Crystal record: Au2HfSSe2 (C2/m)

Au2HfSSe2 was derived from Cu2HfSSe2 (C2/m) by replacing Cu by Au.

Method
r2SCAN: meta-GGA DFT (VASP), gave the structure
HSE06: hybrid DFT (VASP), at the r2SCAN geometry
PBEsol: plane-wave DFT (VASP), relaxed for itself

Computing times, on virtual CPUs of a shared Intel Xeon server
Method | k-points | One run
r2SCAN (VASP) | 6×4×6 | not given
PBEsol (VASP) | 6×4×6 | not given
rSCAN (GPAW) | 6×4×6 | 15 min on 8 CPUs
OFR2 (VASP) | 6×4×6 | not given
HSE06 (VASP) | 3×2×3 | not given
One run is the wall time to compute the 12-atom cell from scratch, at fixed geometry with those k-points, plus any analysis of its bands, orbitals and charges, which differs between methods.

A machine-learned potential finds that this structure, once disturbed, distorts and gains at least 52 meV per atom. The formation energy's elemental references include the S8 molecule. Optical values are for the mean permittivity over polarisations, from direct transitions, broadened by 0.1 eV or more, and lack excitons, local fields and phonons. They have a k-mesh of their own (8×6×8), which can leave them a few per cent off. For HSE06 they come from the transitions of r2SCAN, all moved by the difference between the direct gaps, which can jump by a few tenths of an eV where that gap changes its k-point or its bands. The onset of absorption is not the band gap. In tests on known crystals, it was typically 23% too low in PBEsol and 8% too low in r2SCAN, but 9% too high with the hybrid HSE06. In tests on transparent crystals, the index at 589 nm was typically 11% too high in PBEsol and 6% too high in r2SCAN, and 3 or 4% off with the hybrid HSE06.

Structure
The crystal is monoclinic (C2/m). Its primitive cell in extended XYZ format, in Å:
12
Lattice="3.9121 0 0 0 7.5745 0.1801 -1.9561 -0.8383 9.4893" pbc="T T T"
S 0 6.483 2.104
S 1.956 0.254 7.566
Au 0 1.155 0.766
Au 1.956 5.581 8.904
Au 0 3.12 5.873
Au 1.956 3.616 3.796
Se 0 0.974 4.671
Se 1.956 5.763 4.998
Se 0 4.119 8.127
Se 1.956 2.617 1.542
Hf 0 6.447 6.833
Hf 1.956 0.289 2.837

Properties
Property | Method and value
Band gap (eV) | r2SCAN gives 0.52, HSE06 gives 1.14, PBEsol gives 0.23
Formation energy (eV/atom) | r2SCAN gives −0.702, PBEsol gives −0.599
Volume per atom (Å³) | r2SCAN gives 23.48, PBEsol gives 22.18
Onset of strong absorption (10 per μm), in eV | r2SCAN gives 1.65, HSE06 gives 2.12, PBEsol gives 1.38
Reflectance at 589 nm (%) | r2SCAN gives 35.4, HSE06 gives 33.5, PBEsol gives 40.5
Refractive index at 589 nm | r2SCAN gives 3.74, HSE06 gives 3.69, PBEsol gives 3.75

In r2SCAN the valence edge is mainly Au d and Se p. The machine-learned potential MACE-MPA-0 has no result, as it relaxes the crystal to another structure.